BeAl2SiAs4 (I-42m)

BeAl2SiAs4 was derived from BeAl2SiN4 (I-42m) by replacing N by As.

How was it computed?
The geometry is from r2SCAN (our DFT code, 500 eV cutoff) under symmetry constraints. Single-point runs followed with the hybrid HSE06 (VASP). Values from PBEsol (our DFT code) and the machine-learned potential PET-OMat-S follow a separate relaxation.

Computing times, on virtual CPUs of a shared AMD EPYC server
Method | k-points | One run
r2SCAN (our DFT code) | 7×7×7 | 75 s on 1 CPU
PBEsol (our DFT code) | 7×7×7 | 40 s on 1 CPU
mBJ (VASP) | 7×7×7 | not given
rMGGAC (VASP) | 7×7×7 | not given
HISS (our DFT code) | 4×4×4 | 41 s on 2 CPUs
HSE06 (VASP) | 4×4×4 | not given
PET-OMat-S | n/a | under 1 s on 1 CPU
One run is the wall time to compute the 8-atom cell from scratch, at fixed geometry with those k-points, plus any analysis of its bands, orbitals and charges, which differs between methods.

What does the calculation predict?
Property | Method and value
Band gap (eV) | r2SCAN gives 1.51, HSE06 gives 1.84, PBEsol gives 1.05
Formation energy (eV/atom) | r2SCAN gives −0.440, PBEsol gives −0.296, PET-OMat-S gives −0.324
Volume per atom (Å³) | r2SCAN gives 20.93, PBEsol gives 20.79, PET-OMat-S gives 21.47
Mean static permittivity | r2SCAN gives 10.6
Bulk modulus (GPa) | PBEsol gives 76, PET-OMat-S gives 70
Harmonic-mean electron mass (m_e) | PBEsol gives 0.348

In r2SCAN the gap is direct; the valence edge is mainly As p. The cohesive energies that follow leave out zero-point motion and spin-orbit coupling. Auxiliary-field quantum Monte Carlo (AFQMC, in our DFT code with VASP) gives a cohesive energy of 3.84 ± 0.05 eV/atom at the r2SCAN geometry, while PBEsol gives 4.07, r2SCAN gives 3.84, Hartree-Fock gives 2.24 and the RPA on Hartree-Fock's orbitals gives 3.49.

What is known of its stability?
At 0 K, r2SCAN finds no imaginary vibration at the zone centre.

Where are the atoms?
The crystal is tetragonal (I-42m). Its primitive cell in extended XYZ format, in Å:
8
Lattice="-2.7519 2.7519 5.5287 2.7519 -2.7519 5.5287 2.7519 2.7519 -5.5287" pbc="T T T"
Be 0 0 0
As 1.41 -1.41 4.234
As 1.342 1.342 1.295
As -1.41 1.41 4.234
As 1.41 1.41 6.824
Al 2.752 0 2.764
Al 0 2.752 2.764
Si 0 0 5.529

Be has 4 As at 2.30 Å; Al has 4 As at 2.44 Å; Si has 4 As at 2.38 Å.